Relaxed structures: Ta3WC4

Biaxial strain was applied to Ta3WC4 in the (001) plane. Positive strain is tensile. Indices refer to the conventional cell of the ordered crystal (C2/m). On the cubic axes of the simpler crystal in which Ta and W aren't told apart, (001) is of the type {311}. The atoms and the rest of the lattice relaxed, so that the only stress is the imposed one.

Ta3WC4 (C2/m), relaxed in PBE (GPAW):
{"group": "C2/m", "cell": {"a": 10.426, "b": 3.144, "c": 5.465, "beta": 100.04}, "sites": [["C", "4i", 0.1238, 0, 0.3747], ["C", "4i", 0.1249, 0.5, 0.8751], ["Ta", "2a", 0, 0, 0], ["Ta", "4i", 0.2471, 0, 0.7459], ["W", "2d", 0, 0.5, 0.5]]}

Ta3WC4 (C2/m), relaxed in r2SCAN (VASP):
{"group": "C2/m", "cell": {"a": 10.391, "b": 3.134, "c": 5.465, "beta": 100.04}, "sites": [["C", "4i", 0.1244, 0, 0.3732], ["C", "4i", 0.1252, 0.5, 0.8768], ["Ta", "2a", 0, 0, 0], ["Ta", "4i", 0.2451, 0, 0.7435], ["W", "2d", 0, 0.5, 0.5]]}

Ta3WC4 (C2/m), -3% biaxial strain in the (001) plane, relaxed in PBE (GPAW):
{"group": "P-1", "cell": {"a": 3.05, "b": 5.281, "c": 5.585, "alpha": 100.13, "beta": 90.01, "gamma": 106.78}, "sites": [["C", "2i", 0.1255, 0.7511, 0.3769], ["C", "2i", 0.3767, 0.2533, 0.1278], ["Ta", "1h", 0.5, 0.5, 0.5], ["Ta", "2i", 0.2552, 0.0101, 0.7588], ["W", "1c", 0, 0.5, 0]]}

Ta3WC4 (C2/m), -1.5% biaxial strain in the (001) plane, relaxed in PBE (GPAW):
{"group": "P-1", "cell": {"a": 3.097, "b": 5.363, "c": 5.521, "alpha": 80.17, "beta": 89.99, "gamma": 73.22}, "sites": [["C", "2i", 0.1251, 0.7497, 0.376], ["C", "2i", 0.3764, 0.2472, 0.1264], ["Ta", "1f", 0.5, 0, 0.5], ["Ta", "2i", 0.2538, 0.4922, 0.7563], ["W", "1a", 0, 0, 0]]}

Ta3WC4 (C2/m), +1.5% biaxial strain in the (001) plane, relaxed in PBE (GPAW):
{"group": "P-1", "cell": {"a": 3.191, "b": 5.413, "c": 5.526, "alpha": 80.55, "beta": 73.22, "gamma": 89.98}, "sites": [["C", "2i", 0.1247, 0.3742, 0.7507], ["C", "2i", 0.3762, 0.1243, 0.2479], ["Ta", "1e", 0.5, 0.5, 0], ["Ta", "2i", 0.2519, 0.7522, 0.496], ["W", "1a", 0, 0, 0]]}

Ta3WC4 (C2/m), +3% biaxial strain in the (001) plane, relaxed in PBE (GPAW):
{"group": "P-1", "cell": {"a": 3.238, "b": 5.363, "c": 5.608, "alpha": 80.62, "beta": 73.22, "gamma": 89.98}, "sites": [["C", "2i", 0.1244, 0.3735, 0.7512], ["C", "2i", 0.376, 0.1234, 0.2481], ["Ta", "1e", 0.5, 0.5, 0], ["Ta", "2i", 0.2513, 0.7504, 0.4974], ["W", "1a", 0, 0, 0]]}

Ta3WC4 (C2/m), +3% biaxial strain in the (001) plane, relaxed in r2SCAN (VASP):
{"group": "P-1", "cell": {"a": 3.228, "b": 5.359, "c": 5.589, "alpha": 80.51, "beta": 73.22, "gamma": 89.98}, "sites": [["C", "2i", 0.1247, 0.3747, 0.7507], ["C", "2i", 0.3755, 0.1242, 0.2492], ["Ta", "1e", 0.5, 0.5, 0], ["Ta", "2i", 0.2527, 0.7516, 0.4946], ["W", "1a", 0, 0, 0]]}

Ta3WC4 (C2/m), +3% biaxial strain in the (001) plane, other dimensions held, relaxed in PBE (GPAW):
{"group": "C2/m", "cell": {"a": 10.738, "b": 3.238, "c": 5.47, "beta": 100.34}, "sites": [["C", "4i", 0.1241, 0.5, 0.8759], ["C", "4i", 0.1245, 0, 0.374], ["Ta", "2d", 0, 0.5, 0.5], ["Ta", "4i", 0.2475, 0.5, 0.2482], ["W", "2a", 0, 0, 0]]}
